Computed properties of Pt4Sb (I4/m)

This crystal was derived from Pt4Sn (I4/m) by replacing Sn by Sb.

How was it computed?
The geometry is from r2SCAN (our DFT code, 500 eV cutoff) under symmetry constraints. Values from the hybrid HSE06 (our DFT code), PBEsol (our DFT code) and the machine-learned potential PET-MAD-S 1.6 follow a separate relaxation.

Computing times, on virtual CPUs of a shared AMD EPYC server
Method | k-points | One run
r2SCAN (our DFT code) | 11×11×11 | 71 s on 1 CPU
PBEsol (our DFT code) | 11×11×11 | 46 s on 1 CPU
LAK (VASP) | 11×11×11 | not given
TM (VASP) | 11×11×11 | not given
HSE06 (our DFT code) | 9×9×9 | 31 s on 8 CPUs
PET-MAD-S 1.6 | n/a | under 1 s on 1 CPU
One run is the wall time to compute the 5-atom cell from scratch, at fixed geometry with those k-points, plus any analysis of its bands, orbitals and charges, which differs between methods.

A machine-learned potential finds that this structure, once disturbed, distorts and gains at least 27 meV per atom. HSE06 tends to make a metal's bands too wide and its moments too large, so a GGA is often nearer to measurement. The density of states is a broadened average over interpolated bands, and can be 20% or more from the value at the Fermi level itself.

Where are the atoms?
{"space_group": "I4/m (No. 87)", "abc_angstrom": [6.184, 6.184, 4.299], "angles": [90, 90, 90], "sites": [["Sb", "2a", 0, 0, 0], ["Pt", "8h", 0.1922, 0.3904, 0]]}

What does the calculation predict?
Method | Formation energy (eV/atom) | Volume per atom (Å³) | Density of states at E_F (states/eV per atom) | Highest phonon at Γ (cm⁻¹)
r2SCAN | −0.080 | 16.44 | 0.76 | 158
HSE06 | −0.223 | 16.28 | 0.46 | 173
PBEsol | −0.083 | 16.17 | 0.93 | 156
PET-MAD-S 1.6 | −0.128 | 16.42 | n/a | 145

It has no band gap in r2SCAN, and the states at the Fermi level are mainly Pt d. It has none in HSE06 either.

What is known of its stability?
At 0 K, r2SCAN finds no imaginary vibration at the zone centre, though PBEsol finds it unstable against strain.